Crystal record: La4MnO7 (P63mc)

The starting structure is that of La4MnOSe6 (P63mc), with Se replaced by O.

Method
VASP relaxed the atoms and the lattice in PBE+U, with PBE PAW potentials (O, Mn_pv, La), a 520 eV cutoff, Gaussian smearing of 0.05 eV, U = 3.9 eV on Mn d and 3×3×4 k-points along the computed cell's own vectors. r2SCAN was run once at that geometry, with no U, from the same starting spins. The spins are collinear and spin–orbit coupling is left out, so no moment has an orbital part. An atom's moment is the part within a sphere round it, so the atoms' moments needn't add up to the cell's. In a test, such moments on V to Ni lay typically 0.2 to 0.4 μB from measured ordered moments. In a test, a search of spin orders like the one below ended with antiparallel spins for three in four known antiferromagnets, and with parallel ones for seven in eight ferromagnets.

Computing times, on virtual CPUs of a shared server
Method | k-points | Work | Runs | Total CPU time
PBE+U (VASP) | 3×3×4 | 1 cell of 24 atoms, relaxed | 5 | 2.6 h
r2SCAN (VASP) | 3×3×4 | 1 cell of 24 atoms, fixed geometry | 1 | 66 min
A total includes any relaxation, mostly from another method's geometry, and further runs for band edges, spin states, other properties or references, whose cells and meshes can differ.

A machine-learned potential finds that the relaxed structure, once disturbed, distorts and gains about 8 meV per atom or more. The PBE+U formation energy is against the pure elements, each relaxed by the same method but with no U on Mn. It includes the fitted corrections of Wang et al. (2021) that the Materials Project uses: −0.687 eV for each O and −1.668 eV for each Mn. In a test on known compounds, such values lay typically 0.05 eV per atom from measured enthalpies, and over 0.18 in one case of ten. It doesn't show whether the crystal is stable against other compounds.

Structure
The crystal is hexagonal (P63mc). Its 24-atom cell in fractional coordinates:
a, b, c = 8.55, 8.55, 6.16 Å; α, β, γ = 90°, 90°, 120°
O 0.6667 0.3333 0.0297
O 0.3333 0.6667 0.5297
O 0.5465 0.0929 0.4158
O 0.4535 0.9071 0.9158
O 0.0929 0.5465 0.9158
O 0.5465 0.4535 0.4158
O 0.9071 0.4535 0.4158
O 0.4535 0.5465 0.9158
O 0.1171 0.8829 0.2919
O 0.2342 0.1171 0.7919
O 0.8829 0.7658 0.7919
O 0.1171 0.2342 0.2919
O 0.7658 0.8829 0.2919
O 0.8829 0.1171 0.7919
Mn 0 0 0.9791
Mn 0 0 0.4791
La 0.6667 0.3333 0.6569
La 0.3333 0.6667 0.1569
La 0.1901 0.8099 0.6874
La 0.3802 0.1901 0.1874
La 0.8099 0.6198 0.1874
La 0.1901 0.3802 0.6874
La 0.6198 0.8099 0.6874
La 0.8099 0.1901 0.1874

Spin moments in μB, in the same order of atoms:
PBE+U: 0.00 0.00 0.00 0.00 0.00 0.00 0.00 0.00 −0.02 0.02 0.02 −0.02 −0.02 0.02 4.50 −4.50 0.00 0.00 0.00 0.00 0.00 0.00 0.00 0.00
r2SCAN: 0.00 0.00 0.00 0.00 0.00 0.00 0.00 0.00 −0.04 0.04 0.04 −0.04 −0.04 0.04 4.38 −4.38 0.00 0.00 0.00 0.00 0.00 0.00 0.00 0.00

Results
Net spin moment of the 24-atom cell: PBE+U gives 0.00 μB, r2SCAN gives 0.00 μB
Formation energy: PBE+U gives −3.396 eV/atom
Volume: PBE+U gives 16.25 Å³ per atom

In PBE+U the state given has antiparallel spins that cancel, and a gap at the computed k-points. Its spins started with sizes of 5 μB on Mn. The crystal was first relaxed from a start with parallel spins, and one other pattern of signs was then tried at that geometry. That lay 17 meV per atom of Mn below the first state, so it was relaxed in its turn and is the one given. The first had parallel spins, with a net moment of 10.00 μB for this cell. An order that wasn't tried may lie lower. The relaxation kept the symmetry of the atoms and their starting spins. Any distortions of under 0.02 Å were then averaged out.